Relaxed structures: W4S5Te3

In W4S5Te3, one W atom in 8 (next to 5 S and 1 Te) was replaced by V, In or Ta. All runs used one cell of 24 atoms, in which the atoms and the lattice relaxed.

W4S5Te3 (Cm), relaxed in PBE+D3(BJ):
{"group": "Cm", "cell": {"a": 26.505, "b": 3.281, "c": 5.617, "beta": 99.5}, "sites": [["S", "2a", 0.0618, 0.5, 0.8854], ["S", "2a", 0.064, 0, 0.3866], ["S", "2a", 0.1795, 0.5, 0.9767], ["S", "2a", 0.3194, 0.5, 0.5207], ["S", "2a", 0.4334, 0, 0.1098], ["Te", "2a", 0.1962, 0, 0.4902], ["Te", "2a", 0.3005, 0, 0.0096], ["Te", "2a", 0.4509, 0.5, 0.625], ["W", "2a", 0.1211, 0, 0.7702], ["W", "2a", 0.1213, 0.5, 0.2608], ["W", "2a", 0.3758, 0, 0.7336], ["W", "2a", 0.3762, 0.5, 0.2312]]}

V substituting for W (next to 5 S and 1 Te) in W4S5Te3 (Cm), 1 in 8, relaxed in PBE+D3(BJ):
24
Lattice="-1.0306 3.2794 5.5383 1.0308 3.2793 -5.5382 -13.0891 -1.6403 -0.2566" pbc="T T T"
V -2.352 3.279 -4.308
Te -11.206 1.64 -3.709
S -7.829 1.64 -3.084
Te -4.591 3.279 -2.809
S -1.3 3.279 -2.201
W -9.627 1.64 -1.503
W -2.88 1.637 -1.467
W -2.88 4.92 -1.467
S -11.262 0 -0.861
S -11.262 3.28 -0.861
Te -7.842 -0.001 -0.229
Te -7.838 3.28 -0.231
S -4.688 1.61 0.093
S -4.688 4.947 0.093
S -1.741 1.61 0.64
S -1.74 4.947 0.64
W -10.131 0 1.25
W -10.13 3.28 1.249
W -3.382 3.279 1.235
Te -12.237 1.64 1.823
S -8.861 1.639 2.453
Te -5.65 3.279 2.758
S -2.289 3.279 3.384
W -10.659 1.64 4.034

Ta substituting for W (next to 5 S and 1 Te) in W4S5Te3 (Cm), 1 in 8, relaxed in PBE+D3(BJ):
24
Lattice="-1.0379 3.2957 5.5704 1.0383 3.2958 -5.5703 -13.1321 -1.6488 -0.2487" pbc="T T T"
Ta -2.354 3.295 -4.337
Te -11.226 1.648 -3.702
S -7.864 1.646 -3.077
Te -4.656 3.295 -2.795
S -1.262 3.295 -2.157
W -9.657 1.648 -1.485
W -2.894 1.652 -1.499
W -2.894 4.937 -1.499
S -11.285 0.001 -0.833
S -11.285 3.295 -0.834
Te -7.88 0 -0.206
Te -7.88 3.296 -0.205
S -4.732 1.666 0.041
S -4.732 4.924 0.041
S -1.705 1.667 0.602
S -1.705 4.923 0.602
W -3.394 3.295 1.212
W -10.163 0 1.286
W -10.165 3.295 1.285
Te -12.266 1.648 1.868
S -8.902 1.649 2.495
Te -5.658 3.295 2.752
S -2.324 3.295 3.377
W -10.696 1.648 4.086
